Relaxed structures: AlBiSe

In AlBiSe, every Bi atom was replaced by As or Sb. Each began in the structure of AlBiSe, and the atoms and the lattice relaxed within its symmetry.

AlBiSe (P21/m), relaxed in rev-vdW-DF2 (VASP):
{"group": "P2_1/m", "cell": {"a": 6.225, "b": 3.999, "c": 7.48, "beta": 106.07}, "sites": [["Al", "2e", 0.1242, 0.75, 0.6716], ["Bi", "2e", 0.1896, 0.75, 0.0496], ["Se", "2e", 0.2635, 0.25, 0.5347]]}

AlBiSe (P21/m), relaxed in LDA (SIESTA):
{"group": "P2_1/m", "cell": {"a": 6.052, "b": 3.975, "c": 7.317, "beta": 105.93}, "sites": [["Al", "2e", 0.1274, 0.75, 0.6755], ["Bi", "2e", 0.1937, 0.75, 0.0579], ["Se", "2e", 0.2679, 0.25, 0.5355]]}

AlAsSe (P21/m), relaxed in rev-vdW-DF2 (VASP):
{"group": "P2_1/m", "cell": {"a": 6.362, "b": 3.737, "c": 7.085, "beta": 109.6}, "sites": [["Al", "2e", 0.1091, 0.75, 0.6881], ["As", "2e", 0.1454, 0.75, 0.0437], ["Se", "2e", 0.2733, 0.25, 0.5617]]}

AlAsSe (P21/m), relaxed in LDA (SIESTA):
{"group": "P2_1/m", "cell": {"a": 6.259, "b": 3.706, "c": 6.923, "beta": 109.47}, "sites": [["Al", "2e", 0.1092, 0.75, 0.6922], ["As", "2e", 0.1472, 0.75, 0.0523], ["Se", "2e", 0.2757, 0.25, 0.5628]]}

AlSbSe (P21/m), relaxed in rev-vdW-DF2 (VASP):
{"group": "P2_1/m", "cell": {"a": 6.25, "b": 3.927, "c": 7.426, "beta": 105.92}, "sites": [["Al", "2e", 0.1185, 0.75, 0.6718], ["Sb", "2e", 0.1752, 0.75, 0.0409], ["Se", "2e", 0.2655, 0.25, 0.5379]]}

AlSbSe (P21/m), relaxed in LDA (SIESTA):
{"group": "P2_1/m", "cell": {"a": 6.124, "b": 3.894, "c": 7.267, "beta": 106.06}, "sites": [["Al", "2e", 0.1206, 0.75, 0.6757], ["Sb", "2e", 0.1774, 0.75, 0.0482], ["Se", "2e", 0.269, 0.25, 0.5391]]}

AlSbSe (P21/m), held on the lattice of AlBiSe, relaxed in HSE06+D3 (VASP):
{"group": "P2_1/m", "cell": {"a": 6.349, "b": 3.967, "c": 7.51, "beta": 105.41}, "sites": [["Al", "2e", 0.1094, 0.75, 0.6678], ["Sb", "2e", 0.1656, 0.75, 0.0292], ["Se", "2e", 0.2565, 0.25, 0.5443]]}

AlSbSe (P21/m), held on the lattice of AlBiSe, relaxed in rev-vdW-DF2 (VASP):
{"group": "P2_1/m", "cell": {"a": 6.225, "b": 3.999, "c": 7.48, "beta": 106.06}, "sites": [["Al", "2e", 0.1177, 0.75, 0.6712], ["Sb", "2e", 0.1742, 0.75, 0.0386], ["Se", "2e", 0.2651, 0.25, 0.5421]]}

AlSbSe (P21/m), held on the lattice of AlBiSe, relaxed in r2SCAN+D3(BJ) (VASP):
{"group": "P2_1/m", "cell": {"a": 6.228, "b": 3.978, "c": 7.484, "beta": 105.3}, "sites": [["Al", "2e", 0.1137, 0.75, 0.6675], ["Sb", "2e", 0.1704, 0.75, 0.0308], ["Se", "2e", 0.2608, 0.25, 0.5425]]}

AlSbSe (P21/m), held on the lattice of AlBiSe, relaxed in LDA (SIESTA):
{"group": "P2_1/m", "cell": {"a": 6.052, "b": 3.975, "c": 7.317, "beta": 105.91}, "sites": [["Al", "2e", 0.1209, 0.75, 0.6747], ["Sb", "2e", 0.1773, 0.75, 0.0452], ["Se", "2e", 0.2696, 0.25, 0.5424]]}
